Relaxed structures: TaIrPtZn

In TaIrPtZn, a fraction x of the Ir atoms was replaced by Ni. Every composition used one cell of 8 atoms with 2 of these sites, and the atoms and the lattice relaxed.

TaIrPtZn (I-4m2), relaxed in AM05 (VASP):
{"group": "I-4m2", "cell": {"a": 3.956, "c": 7.519}, "sites": [["Ir", "2c", 0, 0.5, 0.25], ["Pt", "2d", 0, 0.5, 0.75], ["Ta", "2a", 0, 0, 0], ["Zn", "2b", 0, 0, 0.5]]}

TaIrPtZn (I-4m2), relaxed in r2SCAN+rVV10 (our DFT code):
{"group": "I-4m2", "cell": {"a": 3.977, "c": 7.506}, "sites": [["Ir", "2c", 0, 0.5, 0.25], ["Pt", "2d", 0, 0.5, 0.75], ["Ta", "2a", 0, 0, 0], ["Zn", "2b", 0, 0, 0.5]]}

TaIrPtZn (I-4m2), relaxed in HSEsol (our DFT code):
{"group": "I-4m2", "cell": {"a": 3.963, "c": 7.451}, "sites": [["Ir", "2c", 0, 0.5, 0.25], ["Pt", "2d", 0, 0.5, 0.75], ["Ta", "2a", 0, 0, 0], ["Zn", "2b", 0, 0, 0.5]]}

Ta2NiIrPt2Zn2 (C222), relaxed in PBEsol (our DFT code):
{"group": "C222", "cell": {"a": 5.578, "b": 7.41, "c": 5.584}, "sites": [["Ir", "2a", 0, 0, 0], ["Ni", "2c", 0, 0.5, 0.5], ["Pt", "2b", 0, 0.5, 0], ["Pt", "2d", 0, 0, 0.5], ["Ta", "4k", 0.25, 0.25, 0.7522], ["Zn", "4k", 0.25, 0.25, 0.259]]}

Ta2NiIrPt2Zn2 (C222), relaxed in AM05 (VASP):
{"group": "C222", "cell": {"a": 5.57, "b": 7.401, "c": 5.575}, "sites": [["Ir", "2a", 0, 0, 0], ["Ni", "2c", 0, 0.5, 0.5], ["Pt", "2b", 0, 0.5, 0], ["Pt", "2d", 0, 0, 0.5], ["Ta", "4k", 0.25, 0.25, 0.7523], ["Zn", "4k", 0.25, 0.25, 0.2589]]}

Ta2NiIrPt2Zn2 (C222), relaxed in r2SCAN+rVV10 (our DFT code):
{"group": "C222", "cell": {"a": 5.602, "b": 7.374, "c": 5.608}, "sites": [["Ir", "2a", 0, 0, 0], ["Ni", "2c", 0, 0.5, 0.5], ["Pt", "2b", 0, 0.5, 0], ["Pt", "2d", 0, 0, 0.5], ["Ta", "4k", 0.25, 0.25, 0.7517], ["Zn", "4k", 0.25, 0.25, 0.259]]}

Ta2NiIrPt2Zn2 (C222), relaxed in HSEsol (our DFT code):
{"group": "C222", "cell": {"a": 5.608, "b": 7.279, "c": 5.603}, "sites": [["Ir", "2a", 0, 0, 0], ["Ni", "2c", 0, 0.5, 0.5], ["Pt", "2b", 0, 0.5, 0], ["Pt", "2d", 0, 0, 0.5], ["Ta", "4k", 0.25, 0.25, 0.7521], ["Zn", "4k", 0.25, 0.25, 0.2593]]}

Ta2NiIrPt2Zn2 (C222), relaxed in HSE06 (our DFT code):
{"group": "C222", "cell": {"a": 5.666, "b": 7.307, "c": 5.658}, "sites": [["Ir", "2a", 0, 0, 0], ["Ni", "2c", 0, 0.5, 0.5], ["Pt", "2b", 0, 0.5, 0], ["Pt", "2d", 0, 0, 0.5], ["Ta", "4k", 0.25, 0.25, 0.7528], ["Zn", "4k", 0.25, 0.25, 0.26]]}

TaNiPtZn (F222), relaxed in r2SCAN (our DFT code):
{"group": "F222", "cell": {"a": 5.574, "b": 5.848, "c": 7.001}, "sites": [["Ni", "4d", 0.25, 0.25, 0.75], ["Pt", "4c", 0.25, 0.25, 0.25], ["Ta", "4a", 0, 0, 0], ["Zn", "4b", 0, 0, 0.5]]}

TaNiPtZn (F222), relaxed in PBEsol (our DFT code):
{"group": "F222", "cell": {"a": 5.52, "b": 5.758, "c": 7.078}, "sites": [["Ni", "4d", 0.25, 0.25, 0.75], ["Pt", "4c", 0.25, 0.25, 0.25], ["Ta", "4a", 0, 0, 0], ["Zn", "4b", 0, 0, 0.5]]}

TaNiPtZn (F222), relaxed in HSEsol (our DFT code):
{"group": "F222", "cell": {"a": 5.53, "b": 5.906, "c": 6.842}, "sites": [["Ni", "4d", 0.25, 0.25, 0.75], ["Pt", "4c", 0.25, 0.25, 0.25], ["Ta", "4a", 0, 0, 0], ["Zn", "4b", 0, 0, 0.5]]}

TaNiPtZn (F222), relaxed in HSE06 (our DFT code):
{"group": "F222", "cell": {"a": 5.601, "b": 5.98, "c": 6.844}, "sites": [["Ni", "4d", 0.25, 0.25, 0.75], ["Pt", "4c", 0.25, 0.25, 0.25], ["Ta", "4a", 0, 0, 0], ["Zn", "4b", 0, 0, 0.5]]}
